Crystal record: TiWCu3Al3 (P-4m2)

The starting structure is that of TiMoAl6 (P4/mmm), with Mo replaced by W and half of the Al replaced by Cu in one ordered arrangement.

Method
Structure relaxed by PBE in the program Quantum ESPRESSO. Relaxed separately: the machine-learned potential SevenNet-l3i5.

Computing times, on virtual CPUs of a shared server
Method | k-points | One run
PBE (Quantum ESPRESSO) | 9×9×4 | 2.2 min on 8 CPUs
r2SCAN (VASP) | 9×9×4 | not given
SevenNet-l3i5 | n/a | under 1 s on 1 CPU
One run is the wall time to compute the 8-atom cell from scratch, at fixed geometry with those k-points, plus any analysis of its bands, orbitals and charges, which differs between methods.

A machine-learned potential finds that this structure, once disturbed, distorts and gains at least 94 meV per atom. The density of states is a broadened average over interpolated bands, and can be 20% or more from the value at the Fermi level itself.

Structure
data_TiWCu3Al3
_symmetry_space_group_name_H-M 'P-4m2'
_symmetry_Int_Tables_number 115
_cell_length_a 3.703
_cell_length_b 3.703
_cell_length_c 8.351
_cell_angle_alpha 90
_cell_angle_beta 90
_cell_angle_gamma 90
loop_
_atom_site_label
_atom_site_fract_x
_atom_site_fract_y
_atom_site_fract_z
Al1 0.5 0.5 0
Al2 0.5 0 0.2509
Ti1 0.5 0.5 0.5
Cu1 0 0 0.5
Cu2 0 0.5 0.2594
W1 0 0 0

Properties
Method | Formation energy (eV/atom) | Volume per atom (Å³) | Density of states at E_F (states/eV per atom)
PBE | 0.015 | 14.32 | 0.99
SevenNet-l3i5 | −0.110 | 14.23 | n/a

It has no band gap in PBE. The force field EAM has no result, as it relaxes the crystal to another structure.

Stability
At 0 K, SevenNet-l3i5 finds almost no stiffness against one strain.